Relaxed structures: Ag2GeSbS4

Films of Ag2GeSbS4 were cut with (010) or (110) faces. Each has the bulk's composition, and bare surfaces. Indices refer to the conventional cell of the ordered crystal (Pmn21). The in-plane lattice was held at the bulk's, and all atoms relaxed.

Ag2GeSbS4 (Pmn21), relaxed in r2SCAN+D3(BJ)-ATM:
{"group": "Pmn2_1", "cell": {"a": 9.755, "b": 6.112, "c": 5.912}, "sites": [["Ag", "4b", 0.2456, 0.1876, 0.9782], ["Ge", "2a", 0, 0.3224, 0.465], ["S", "2a", 0, 0.3275, 0.8662], ["S", "2a", 0, 0.697, 0.3768], ["S", "4b", 0.2326, 0.2304, 0.4087], ["Sb", "2a", 0, 0.7239, 0.9547]]}

The (010) surface of Ag2GeSbS4 (Pmn21), 12.0 Å film, relaxed in r2SCAN:
32
Lattice="5.9712 0 0 0 9.7531 0 0 0 22.7272" pbc="T T F"
S 2.429 2.121 6.436
S 2.429 7.633 6.436
Sb 2.69 4.877 6.813
Ag 0.038 2.429 7.008
Ag 0.038 7.324 7.008
S 5.17 4.877 7.061
Ge 2.786 0 7.238
S 5.122 0 7.341
S 2.145 4.877 9.229
Ge 5.709 4.877 9.414
S 2.197 0 9.507
Sb 5.667 0 9.777
S 5.421 2.576 9.98
S 5.421 7.177 9.98
Ag 2.86 2.501 10.15
Ag 2.86 7.252 10.15
Ag 5.845 2.375 12.577
Ag 5.845 7.378 12.577
S 2.435 2.301 12.748
S 2.435 7.452 12.748
Sb 2.681 4.877 12.951
S 5.183 4.877 13.22
Ge 2.724 0 13.313
S 5.131 0 13.498
S 2.137 4.877 15.386
Ge 5.772 4.877 15.489
S 2.185 0 15.666
Ag 3.024 2.447 15.719
Ag 3.024 7.306 15.719
Sb 5.676 0 15.914
S 5.415 2.756 16.291
S 5.415 6.997 16.291

The (010) surface of Ag2GeSbS4 (Pmn21), 12.0 Å film, relaxed in PBEsol:
32
Lattice="5.6165 0 0 0 9.8844 0 0 0 22.7272" pbc="T T F"
S 2.381 2.334 6.707
S 2.381 7.551 6.707
Sb 2.49 4.942 6.935
Ag 5.54 2.449 7.092
S 5.001 4.942 7.104
Ag 5.54 7.436 7.092
Ge 2.536 0 7.234
S 4.943 0 7.309
S 2.128 4.942 9.417
Ge 5.347 4.942 9.473
S 2.183 0 9.609
Sb 5.293 0 9.773
S 5.103 2.599 9.973
S 5.103 7.285 9.973
Ag 2.549 2.517 10.17
Ag 2.549 7.368 10.17
Ag 5.357 2.426 12.557
Ag 5.357 7.459 12.557
S 2.295 2.343 12.754
S 2.295 7.541 12.754
Sb 2.485 4.942 12.954
S 4.992 4.942 13.118
Ge 2.539 0 13.255
S 4.937 0 13.31
S 2.134 4.942 15.418
Ge 5.345 4.942 15.493
S 2.192 0 15.624
Ag 2.731 2.494 15.636
Ag 2.731 7.391 15.636
Sb 5.298 0 15.792
S 5.19 2.608 16.02
S 5.19 7.276 16.02

The (010) surface of Ag2GeSbS4 (Pmn21), 12.0 Å film, relaxed in r2SCAN+D3(BJ)-ATM:
32
Lattice="5.9127 0 0 0 9.7557 0 0 0 22.7272" pbc="T T F"
S 2.417 2.124 6.478
S 2.417 7.631 6.478
Sb 2.651 4.878 6.84
Ag 0.032 2.433 7.064
S 5.124 4.878 7.093
Ag 0.032 7.323 7.064
Ge 2.761 0 7.273
S 5.088 0 7.375
S 2.128 4.878 9.256
Ge 5.642 4.878 9.443
S 2.188 0 9.542
Sb 5.604 0 9.81
S 5.372 2.576 9.994
S 5.372 7.18 9.994
Ag 2.818 2.505 10.142
Ag 2.818 7.25 10.142
Ag 5.775 2.373 12.586
Ag 5.775 7.383 12.586
S 2.415 2.302 12.733
S 2.415 7.454 12.733
Sb 2.648 4.878 12.917
S 5.144 4.878 13.185
Ge 2.685 0 13.285
S 5.084 0 13.471
S 2.132 4.878 15.352
Ge 5.717 4.878 15.455
S 2.168 0 15.634
Ag 2.989 2.445 15.663
Ag 2.989 7.311 15.663
Sb 5.607 0 15.888
S 5.374 2.754 16.249
S 5.374 7.002 16.249

The (110) surface of Ag2GeSbS4 (Pmn21), 10.3 Å film, relaxed in r2SCAN:
32
Lattice="11.5547 0 0 0 5.9712 0 0 0 23.041" pbc="T T F"
S 5.714 2.234 6.358
Sb 8.134 2.322 6.38
S 8.171 4.801 6.716
Ag 5.918 5.821 7.115
S 0.038 5.497 7.636
Ge 3.991 2.692 8.109
Ge 9.516 5.531 8.403
S 4.026 5.072 8.516
S 8.736 1.656 8.671
Ag 0.914 3.992 9.312
Ag 0.863 0.974 9.372
S 5.039 2.245 10.136
S 9.319 4.61 10.376
Sb 5.368 5.762 10.527
Ag 7.288 3.251 10.612
S 1.684 2.494 11.004
S 3.486 5.48 12.037
Ag 9.437 0.265 12.429
Sb 11.356 2.776 12.514
S 7.405 1.624 12.665
S 0.13 5.23 12.905
Ag 4.256 1.007 13.729
Ag 4.307 3.96 13.669
S 7.989 4.642 14.37
S 1.143 2.087 14.525
Ge 7.208 2.545 14.638
Ge 1.179 5.678 14.932
S 5.132 2.511 15.405
Ag 10.806 2.835 15.926
S 8.554 1.816 16.325
S 11.011 5.22 16.683
Sb 8.59 5.308 16.661

The (110) surface of Ag2GeSbS4 (Pmn21), 10.3 Å film, relaxed in PBEsol:
32
Lattice="11.5835 0 0 0 5.6165 0 0 0 23.041" pbc="T T F"
Sb 7.881 2.146 6.282
S 5.458 2.179 6.417
S 8.011 4.624 6.683
Ag 5.795 5.5 7.3
S 11.519 5.087 7.408
Ge 3.872 2.438 8.312
Ge 9.491 5.249 8.307
S 8.76 1.741 8.542
S 3.943 4.835 8.722
Ag 0.991 0.813 9.077
Ag 0.752 3.631 9.103
S 5.145 2.134 10.246
S 9.42 4.395 10.346
Ag 7.41 3.088 10.653
S 1.764 2.286 10.755
Sb 5.326 5.305 10.76
Sb 11.44 2.497 12.281
S 3.419 5.094 12.286
Ag 9.356 0.28 12.388
S 7.345 1.587 12.695
S 0.038 4.943 12.795
Ag 4.43 0.823 13.938
Ag 4.192 3.621 13.964
S 1.24 2.027 14.319
S 8.006 4.549 14.499
Ge 7.275 2.441 14.734
Ge 1.311 5.246 14.729
S 5.247 2.279 15.633
Ag 10.971 2.692 15.741
S 8.755 1.816 16.358
S 11.308 4.987 16.624
Sb 8.885 4.955 16.759

The (110) surface of Ag2GeSbS4 (Pmn21), 10.3 Å film, relaxed in r2SCAN+D3(BJ)-ATM:
32
Lattice="11.5117 0 0 0 5.9127 0 0 0 23.041" pbc="T T F"
S 5.691 2.217 6.377
Sb 8.112 2.28 6.426
S 8.146 4.752 6.761
Ag 5.894 5.752 7.152
S 0.052 5.441 7.642
Ge 3.951 2.66 8.115
Ge 9.502 5.472 8.439
S 3.981 5.036 8.531
S 8.699 1.639 8.725
Ag 0.953 3.951 9.319
Ag 0.896 0.962 9.379
S 5.008 2.237 10.136
S 9.321 4.548 10.408
Sb 5.344 5.703 10.534
Ag 7.246 3.26 10.633
S 1.705 2.465 11.025
S 3.446 5.421 12.016
Ag 9.416 0.304 12.408
Sb 11.318 2.747 12.507
S 7.341 1.592 12.633
S 0.142 5.194 12.905
Ag 4.198 0.995 13.722
Ag 4.255 3.919 13.662
S 7.963 4.595 14.316
S 1.169 2.08 14.51
Ge 7.161 2.516 14.602
Ge 1.2 5.616 14.926
S 5.098 2.485 15.399
Ag 10.768 2.796 15.889
S 8.516 1.796 16.28
Sb 8.55 5.237 16.615
S 10.971 5.174 16.664
